Computed properties of CsKAgGaCl6 (P42/mmc)

CsKAgGaCl6 was derived from Cs2AgInCl6 (Fm-3m) by replacing 50% of the Cs by K in an ordered pattern, then rearranging the Ag and In atoms into a pattern of space group P42/mmc, then replacing In by Ga.

GPAW relaxed the cell in PBEsol, with GPAW's PBE PAW data sets, plane waves to 550 eV, Gaussian smearing of 0.1 eV. A copy was also relaxed with the machine-learned potential PET-OMat-S.

Computing times, on virtual CPUs of a shared server
Method | k-points | One run
PBEsol (GPAW) | 4×4×3 | 4.8 min on 8 CPUs
PET-OMat-S | n/a | under 1 s on 1 CPU
One run is the wall time to compute the 20-atom cell from scratch, at fixed geometry with those k-points, plus any analysis of its bands, orbitals and charges, which differs between methods.

A machine-learned potential finds that this structure, once disturbed, distorts and gains at least 56 meV per atom.

Property | PBEsol | PET-OMat-S
Band gap (eV) | 0.06 | n/a
Formation energy (eV/atom) | −1.391 | −1.485
Volume per atom (Å³) | 25.90 | 28.14
Bulk modulus (GPa) | n/a | 22

At 0 K, PET-OMat-S finds it unstable, with imaginary vibration at the zone centre (down to 114i cm⁻¹).

The crystal is tetragonal, P42/mmc (No. 131), with a = 7.198 Å, c = 9.996 Å. Its sites are Cl 8n (0.270, 0.270, 1/4), 2a (0, 0, 0), 2b (1/2, 1/2, 0); Ag 2e (0, 0, 1/4); Ga 2f (1/2, 1/2, 1/4); K 2d (1/2, 0, 0); Cs 2c (0, 1/2, 0). Ga has 6 Cl at 2.34 to 2.50 Å; Ag has 6 Cl at 2.50 to 2.75 Å.